Monoclinic Hf2Ta2Te3SSe4 from first principles

Hf2Ta2Te3SSe4 was derived from HfTaS2Se2 (P2/m; itself made from HfSe2 by substitution) by replacing 75% of the S by Te in an ordered pattern.

Method
The geometry is from r2SCAN+D3(BJ) (VASP, 450 eV cutoff) under symmetry constraints. Single-point runs followed with the hybrid HSE06+D3(BJ) (VASP). Values from rev-vdW-DF2 (VASP) follow a separate relaxation.

Computing times, on virtual CPUs of a shared Intel Xeon server
Method | k-points | One run
r2SCAN+D3(BJ) (VASP) | 6×6×6 | not given
r2SCAN+D3(BJ) (GPAW) | 6×6×6 | 7.3 min on 8 CPUs
rev-vdW-DF2 (VASP) | 6×6×6 | not given
HSE06+D3(BJ) (VASP) | 6×6×6 | not given
One run is the wall time to compute the 12-atom cell from scratch, at fixed geometry with those k-points, plus any analysis of its bands, orbitals and charges, which differs between methods. HSE06+D3(BJ) (VASP) takes its exact exchange from every second k-point along each axis.

The formation energy's elemental references include the S8 molecule. HSE06+D3(BJ) tends to make a metal's bands too wide and its moments too large, so a GGA is often nearer to measurement. The density of states is a broadened average over interpolated bands, and can be 20% or more from the value at the Fermi level itself.

Structure
The crystal is monoclinic, Cm (No. 8), with a = 12.742 Å, b = 7.317 Å, c = 9.013 Å, β = 133.7°. Its sites are S 2a (0.2770, 0, 0.222); Te 2a (0.8098, 0, 0.286), 2a (0.6962, 0, 0.729), 2a (0.1962, 0, 0.719); Se 4b (0.4697, 0.249, 0.763), 4b (0.0325, 0.250, 0.245); Hf 2a (0.0084, 0, 0.008), 2a (0.5040, 0, 0.007); Ta 4b (0.2520, 0.238, 0.007).

Properties
Formation energy (eV/atom): r2SCAN+D3(BJ) gives −1.038, rev-vdW-DF2 gives −0.902
Volume per atom (Å³): r2SCAN+D3(BJ) gives 25.32, rev-vdW-DF2 gives 24.89
Density of states within 0.4 eV of E_F (states/eV per atom): r2SCAN+D3(BJ) gives 0.39, HSE06+D3(BJ) gives 0.31, rev-vdW-DF2 gives 0.43

It has no band gap in r2SCAN+D3(BJ). It has none in HSE06+D3(BJ) either.

Stability
Its r2SCAN+D3(BJ) energy of mixing from HfTaS2Se2 and HfTaTe2Se2 in the P2/m structure is +4 meV/atom.